Crystal record: BaLa3Cr4O12 (Pm)

The starting structure is that of CaLa3Fe4O12 (Pm), with Fe replaced by Cr, and Ca replaced by Ba.

VASP relaxed the atoms and the lattice in PBE+U, with PBE PAW potentials (O, Cr_pv, Ba_sv_GW, La), a 520 eV cutoff, Gaussian smearing of 0.05 eV, U = 3.7 eV on Cr d and 4×3×4 k-points along the computed cell's own vectors. r2SCAN was run once at that geometry, with no U, from the same starting spins. Its potential for Cr has the 3p shell in the core. The spins are collinear and spin–orbit coupling is left out, so no moment has an orbital part. An atom's moment is the part within a sphere round it, so the atoms' moments needn't add up to the cell's. In a test, such moments on V to Ni lay typically 0.2 to 0.4 μB from measured ordered moments. In a test, a search of spin orders like the one below ended with antiparallel spins for three in four known antiferromagnets, and with parallel ones for seven in eight ferromagnets.

Computing times, on virtual CPUs of a shared server
Method | k-points | Work | Runs | Total CPU time
PBE+U (VASP) | 4×3×4 | 1 cell of 20 atoms, relaxed | 12 | 8.8 h
r2SCAN (VASP) | 4×3×4 | 1 cell of 20 atoms, fixed geometry | 1 | 1.7 h
A total includes any relaxation, mostly from another method's geometry, and further runs for band edges, spin states, other properties or references, whose cells and meshes can differ.

In a metal, r2SCAN tends to overstate moments. The PBE+U formation energy is against the pure elements, each relaxed by the same method but with no U on Cr. It includes the fitted corrections of Wang et al. (2021) that the Materials Project uses: −0.687 eV for each O and −1.999 eV for each Cr. In a test on known compounds, such values lay typically 0.05 eV per atom from measured enthalpies, and over 0.18 in one case of ten. It doesn't show whether the crystal is stable against other compounds.

The crystal is monoclinic (Pm). Its 20-atom cell in POSCAR format:
BaLa3Cr4O12
1.0
5.5909 0 -0.0174
0 7.9236 0
-0.0231 0 5.5557
O Cr Ba La
12 4 1 3
Direct
0.2112 0.7829 0.7827
0.2602 0.2381 0.2665
0.773 0.2948 0.2307
0.7311 0.7113 0.7258
0.773 0.7052 0.2307
0.7311 0.2887 0.7258
0.2112 0.2171 0.7827
0.2602 0.7619 0.2665
0.5705 0 0.0069
0.9614 0 0.4685
0.4364 0.5 0.9931
0.071 0.5 0.5269
0.0017 0.252 0.5012
0.4997 0.7484 0.9981
0.0017 0.748 0.5012
0.4997 0.2516 0.9981
0.4949 0 0.5124
0.0024 0 0.0257
0.507 0.5 0.477
0.0026 0.5 0.9796

Spin moments in μB, in the same order of atoms:
PBE+U: −0.04 0.05 0.03 −0.02 −0.02 0.02 0.04 −0.05 0.00 0.00 0.00 0.00 −2.60 −2.86 2.62 2.86 0.00 0.00 0.00 0.00
r2SCAN: −0.02 0.02 0.02 −0.01 −0.02 0.01 0.02 −0.02 0.00 0.00 0.00 0.00 −2.48 −2.72 2.48 2.72 0.00 0.00 0.00 0.00

Property | Method and value
Net spin moment of the 20-atom cell | PBE+U gives 0.03 μB, r2SCAN gives 0.01 μB
Formation energy | PBE+U gives −3.016 eV/atom
Volume | PBE+U gives 12.31 Å³ per atom

In PBE+U the state given has antiparallel spins that cancel, and no gap or one of under 0.1 eV. Its spins started with sizes of 4 μB on Cr. The crystal was first relaxed from a start with parallel spins, and two other patterns of signs were then tried at that geometry. The lower lay 6 meV per atom of Cr below the first state, so it was relaxed in its turn and is the one given. The first had parallel spins, with a net moment of 11.00 μB for this cell. So small a difference leaves the true order open. The relaxation kept the symmetry of the atoms and their starting spins. Any distortions of under 0.02 Å were then averaged out.